Relaxed structures: SnSi7

One point defect at a time was put into SnSi7: Si vacancy (site 6 of 7); F interstitial; Cu interstitial. The perfect cell has 32 atoms. Its lattice was held, and the atoms relaxed.

A neutral Si vacancy (site 6 of 7) in SnSi7 (P21/m), 32-atom cell, relaxed in r2SCAN:
31
Lattice="0 -7.8045 0 6.857 3.9023 0.0028 -2.2805 -3.9023 12.9506" pbc="T T T"
Si 0.431 -4.983 0.247
Si 0.431 -0.87 0.247
Si 3.94 -2.927 0.274
Si 3.965 0.976 0.363
Si 0.505 -4.914 2.636
Si 0.505 -0.939 2.636
Si 4.025 -2.927 2.689
Si 4.007 0.976 2.758
Si 1.704 -2.927 3.292
Si 1.702 -6.829 3.383
Si 5.139 -4.872 3.586
Si 5.139 -0.982 3.586
Sn 1.599 -6.829 5.937
Sn 1.789 -2.927 5.925
Si 5.289 -4.9 6.016
Si 5.289 -0.954 6.016
Si -0.542 -2.927 6.93
Si -0.691 -6.829 6.973
Sn 3.101 -4.981 7.32
Sn 3.101 -0.873 7.32
Si -0.395 -2.927 9.288
Si -0.605 -6.829 9.389
Si 2.971 -5.052 9.912
Si 2.971 -0.802 9.912
Si 0.579 -8.775 10.176
Si 0.579 -4.883 10.176
Si 3.997 -2.927 10.277
Si 3.775 -6.829 12.023
Si 0.458 -8.798 12.554
Si 0.458 -4.86 12.554
Si 3.988 -2.927 12.608

A neutral Si vacancy (site 6 of 7) in SnSi7 (P21/m), 32-atom cell, relaxed in PBEsol:
31
Lattice="0 -7.7395 0 6.8532 3.8697 -0.0014 -2.2871 -3.8697 12.9461" pbc="T T T"
Si 0.43 -4.962 0.231
Si 3.956 -2.902 0.249
Si 0.43 -0.842 0.231
Si 3.967 0.967 0.347
Si 0.504 -4.874 2.621
Si 0.504 -0.931 2.621
Si 4.033 -2.902 2.664
Si 4.012 0.967 2.741
Si 1.715 -2.902 3.278
Si 1.711 -6.772 3.371
Si 5.142 -4.83 3.574
Si 5.142 -0.974 3.574
Sn 1.565 -6.772 5.926
Sn 1.8 -2.902 5.927
Si 5.293 -4.872 5.998
Si 5.293 -0.933 5.998
Si -0.723 -6.772 6.99
Si -0.533 -2.902 6.961
Sn 3.124 -4.97 7.36
Sn 3.124 -0.835 7.36
Si -0.544 -2.902 9.342
Si -0.614 -6.772 9.401
Si 2.975 -5.06 9.964
Si 2.975 -0.745 9.964
Si 0.572 -8.717 10.158
Si 0.572 -4.827 10.158
Si 3.983 -2.902 10.264
Si 3.756 -6.772 11.924
Si 0.449 -8.722 12.537
Si 0.449 -4.822 12.537
Si 3.982 -2.902 12.599

A neutral F interstitial in SnSi7 (P21/m), 32-atom cell, relaxed in r2SCAN:
33
Lattice="0 -7.8045 0 6.857 3.9023 0.0028 -2.2805 -3.9023 12.9506" pbc="T T T"
Si 0.537 -4.878 0.429
Si 4.014 -2.949 0.355
Si 0.561 -0.976 0.37
Si 4.014 0.998 0.355
Si 4.025 -2.993 2.719
Si 0.592 -0.976 2.704
Si 4.025 1.041 2.719
Si 0.354 -4.878 2.758
Si 1.688 -6.747 3.309
Si 1.688 -3.009 3.309
Si 5.207 -4.878 3.549
Si 4.871 -0.976 3.675
F 3.212 -0.976 4.366
Sn 1.583 -6.868 5.853
Sn 1.583 -2.887 5.853
Si 5.282 -4.878 5.978
Si 5.358 -0.976 6.06
Si -0.656 -6.849 6.99
Si -0.656 -2.907 6.99
Sn 3.011 -4.878 7.058
Sn 3.078 -0.976 7.15
Si -0.597 -6.835 9.378
Si -0.597 -2.92 9.378
Si 2.853 -4.878 9.586
Si 2.826 -0.976 9.652
Si 0.513 -8.78 10.217
Si 0.54 -4.878 10.189
Si 4.022 -6.827 10.266
Si 4.022 -2.928 10.266
Si 0.52 -8.78 12.579
Si 4.018 -6.821 12.591
Si 0.562 -4.878 12.576
Si 4.018 -2.935 12.591

A neutral F interstitial in SnSi7 (P21/m), 32-atom cell, relaxed in PBEsol:
33
Lattice="0 -7.7395 0 6.8532 3.8697 -0.0014 -2.2871 -3.8697 12.9461" pbc="T T T"
Si 4.018 -2.924 0.347
Si 4.018 0.989 0.347
Si 0.544 -4.837 0.444
Si 0.56 -0.967 0.368
Si 4.031 -2.971 2.708
Si 0.602 -0.967 2.701
Si 4.031 1.036 2.708
Si 0.344 -4.837 2.77
Si 1.7 -6.688 3.299
Si 1.7 -2.987 3.299
Si 5.22 -4.837 3.545
Si 4.875 -0.967 3.666
F 3.203 -0.967 4.37
Sn 1.569 -6.847 5.841
Sn 1.569 -2.828 5.841
Si 5.255 -4.837 5.965
Si 5.375 -0.967 6.037
Si -0.664 -6.802 6.991
Sn 2.983 -4.837 7.047
Si -0.664 -2.872 6.991
Sn 3.113 -0.967 7.17
Si -0.615 -6.776 9.373
Si -0.615 -2.899 9.373
Si 2.831 -4.837 9.577
Si 2.802 -0.967 9.666
Si 0.49 -8.707 10.217
Si 0.527 -4.837 10.188
Si 4.01 -6.768 10.259
Si 4.01 -2.906 10.259
Si 0.509 -8.707 12.576
Si 4.01 -6.759 12.581
Si 0.55 -4.837 12.572
Si 4.01 -2.916 12.581

A neutral Cu interstitial in SnSi7 (P21/m), 32-atom cell, relaxed in r2SCAN:
33
Lattice="0 -7.8045 0 6.857 3.9023 0.0028 -2.2805 -3.9023 12.9506" pbc="T T T"
Si 0.555 -4.903 0.313
Si 4.014 0.996 0.349
Si 4.015 -2.92 0.354
Si 0.586 -1.015 0.365
Si 0.535 -4.869 2.646
Si 4.031 -2.902 2.736
Si 0.565 -0.966 2.699
Si 4.021 1.012 2.74
Si 1.713 -6.804 3.343
Si 1.723 -2.942 3.32
Si 5.178 -4.843 3.55
Si 5.149 -0.938 3.556
Sn 1.545 -3.589 5.787
Sn 1.548 -7.122 5.862
Si 5.343 -4.781 5.938
Si 5.169 -0.931 5.972
Si -0.697 -6.722 6.916
Si -0.617 -2.844 6.871
Sn 2.817 -1.482 6.912
Sn 3.191 -5.331 7.137
Cu 4.405 0.218 8.06
Si -0.613 -6.751 9.316
Si -0.552 -2.864 9.343
Si 2.837 -0.956 9.505
Si 2.849 -4.804 9.603
Si 0.538 -8.692 10.134
Si 0.545 -4.826 10.163
Si 4.019 -2.861 10.225
Si 4.01 -6.754 10.261
Si 0.558 -8.762 12.529
Si 0.571 -4.866 12.546
Si 4.018 -6.882 12.586
Si 4.009 -2.937 12.555

A neutral Cu interstitial in SnSi7 (P21/m), 32-atom cell, relaxed in PBEsol:
33
Lattice="0 -7.7395 0 6.8532 3.8697 -0.0014 -2.2871 -3.8697 12.9461" pbc="T T T"
Si 0.573 -4.888 0.295
Si 4.033 -2.879 0.375
Si 0.618 -0.964 0.374
Si 4.054 1.001 0.378
Si 0.569 -4.826 2.638
Si 0.612 -0.902 2.706
Si 4.063 -2.849 2.759
Si 4.063 1.016 2.767
Si 1.747 -2.876 3.297
Si 1.776 -6.715 3.426
Si 5.227 -4.777 3.546
Si 5.195 -0.917 3.597
Sn 1.089 -3.848 5.602
Si 5.418 -4.668 5.922
Sn 1.732 -7.147 5.972
Si 5.077 -1.007 6.016
Sn 2.712 -1.856 6.882
Si -0.561 -6.636 6.96
Si -0.809 -2.783 6.998
Sn 3.199 -4.97 7.093
Cu 3.937 0.306 7.723
Si -0.572 -6.704 9.351
Si -0.556 -2.813 9.374
Si 2.852 -0.987 9.431
Si 2.882 -4.747 9.613
Si 0.594 -8.623 10.164
Si 4.038 -6.728 10.167
Si 0.568 -4.769 10.166
Si 4.061 -2.821 10.257
Si 0.58 -8.683 12.548
Si 3.995 -6.829 12.515
Si 0.592 -4.803 12.551
Si 4.041 -2.895 12.587
